Monoclinic In3Au6BiSb2 from first principles

In3Au6BiSb2 was derived from InAu2Sb (R3m) by replacing 33.3% of the Sb by Bi in an ordered pattern.

The geometry is from r2SCAN (VASP, 450 eV cutoff) under symmetry constraints. Single-point runs followed with the hybrid HSE06 (VASP). Values from PBEsol (VASP) and the machine-learned potential SevenNet-l3i5 follow a separate relaxation.

Computing times, on virtual CPUs of a shared Intel Xeon server
Method | k-points | One run
r2SCAN (VASP) | 6×6×6 | not given
r2SCAN (GPAW) | 6×6×6 | 11 min on 8 CPUs
PBEsol (VASP) | 6×6×6 | not given
MVS (VASP) | 6×6×6 | not given
HSE06 (VASP) | 6×6×6 | not given
SevenNet-l3i5 | n/a | under 1 s on 1 CPU
One run is the wall time to compute the 12-atom cell from scratch, at fixed geometry with those k-points, plus any analysis of its bands, orbitals and charges, which differs between methods. HSE06 (VASP) takes its exact exchange from every second k-point along each axis.

HSE06 tends to make a metal's bands too wide and its moments too large, so a GGA is often nearer to measurement. The density of states is a broadened average over interpolated bands, and can be 20% or more from the value at the Fermi level itself. The k-mesh alone can make changes of about 3% in the density of states, so its trend here is hardly resolved.

Method | Formation energy (eV/atom) | Volume per atom (Å³) | Bulk modulus (GPa) | Density of states within 0.4 eV of E_F (states/eV per atom)
r2SCAN | −0.103 | 23.64 | n/a | 0.34
HSE06 | n/a | n/a | n/a | 0.30
PBEsol | −0.081 | 23.03 | n/a | 0.36
SevenNet-l3i5 | −0.114 | 24.35 | 71 | n/a

It has no band gap in r2SCAN. It has none in HSE06 either.

At 0 K, SevenNet-l3i5 finds no imaginary vibration in a supercell of 24 atoms.

data_In3Au6BiSb2
_symmetry_space_group_name_H-M 'Cm'
_symmetry_Int_Tables_number 8
_cell_length_a 7.174
_cell_length_b 12.353
_cell_length_c 6.839
_cell_angle_alpha 90
_cell_angle_beta 110.63
_cell_angle_gamma 90
loop_
_atom_site_label
_atom_site_fract_x
_atom_site_fract_y
_atom_site_fract_z
In1 0.4275 0.1609 0.7715
In2 0.9127 0 0.7505
Bi1 0.7476 0 0.2425
Sb1 0.2483 0.1687 0.2488
Au1 0.3392 0.3304 0.9921
Au2 0.3167 0 0.9991
Au3 0.1803 0 0.5151
Au4 0.169 0.3247 0.5222